Relaxed structures: Cd2SSe

One point defect at a time was put into Cd2SSe: Se-on-S antisite; S-on-Se antisite; S interstitial. The perfect cell has 28 atoms. Its lattice was held, and the atoms relaxed.

A neutral Se-on-S antisite in Cd2SSe (R3m), 28-atom cell, relaxed in PBEsol (Quantum ESPRESSO):
{"group": "R3", "cell": {"a": 11.143, "c": 20.674}, "sites": [["Cd", "3a", 0, 0, 0.146], ["Cd", "3a", 0, 0, 0.6435], ["Cd", "9b", 0.0459, 0.2384, 0.8133], ["Cd", "9b", 0.0483, 0.2381, 0.3061], ["Cd", "9b", 0.1365, 0.7161, 0.1451], ["Cd", "9b", 0.1437, 0.7148, 0.6386], ["S", "9b", 0.0463, 0.2362, 0.1842], ["S", "9b", 0.1433, 0.7122, 0.5169], ["Se", "3a", 0, 0, 0.0187], ["Se", "3a", 0, 0, 0.517], ["Se", "9b", 0.048, 0.2401, 0.6861], ["Se", "9b", 0.1421, 0.7149, 0.018]]}

A neutral S-on-Se antisite in Cd2SSe (R3m), 28-atom cell, relaxed in PBEsol (Quantum ESPRESSO):
{"group": "R3", "cell": {"a": 11.143, "c": 20.674}, "sites": [["Cd", "3a", 0, 0, 0.4968], ["Cd", "3a", 0, 0, 0.9991], ["Cd", "9b", 0.0471, 0.2381, 0.6698], ["Cd", "9b", 0.0494, 0.2378, 0.1625], ["Cd", "9b", 0.1417, 0.7133, 0.004], ["Cd", "9b", 0.1488, 0.7124, 0.4979], ["S", "3a", 0, 0, 0.3745], ["S", "3a", 0, 0, 0.8757], ["S", "9b", 0.0476, 0.2367, 0.0401], ["S", "9b", 0.1438, 0.7137, 0.3754], ["Se", "9b", 0.0489, 0.24, 0.5422], ["Se", "9b", 0.1428, 0.7163, 0.8761]]}

A neutral S interstitial in Cd2SSe (R3m), 28-atom cell, relaxed in PBEsol (Quantum ESPRESSO):
29
Lattice="-6.3177 1.2159 6.8913 -4.2118 -4.8634 -6.8913 2.1059 -6.0793 6.8913" pbc="T T T"
Se -4.185 -4.736 -4.274
S -6.444 -6.28 -0.905
S -1.966 -6.229 -0.772
S -4.147 -3.622 -0.811
Cd -4.215 -7.227 -0.207
Cd -10.501 -3.646 0.013
Cd -6.492 -3.984 0.124
Cd -1.832 -3.83 0.103
Se -4.362 -7.141 2.392
Se -6.345 -3.605 2.678
Se -2.023 -3.591 2.678
Cd -2.145 -8.249 3.145
Cd -6.285 -8.467 3.547
Cd -4.175 -4.791 3.504
Cd -2.078 -1.105 3.509
Cd -8.456 -4.783 3.64
Cd 0.073 -4.832 3.576
Cd -6.319 -1.17 3.566
S -2.736 -7.801 5.564
S -4.23 -4.823 6.018
S -6.267 -8.654 6.056
S 0.106 -4.818 6.076
S -6.321 -1.182 6.078
Cd -6.154 -6.254 6.769
Cd -2.035 -5.802 6.9
Cd -4.316 -2.484 6.9
Se -6.209 -5.988 9.384
Se -2.11 -6.032 9.482
Se -4.185 -2.345 9.514
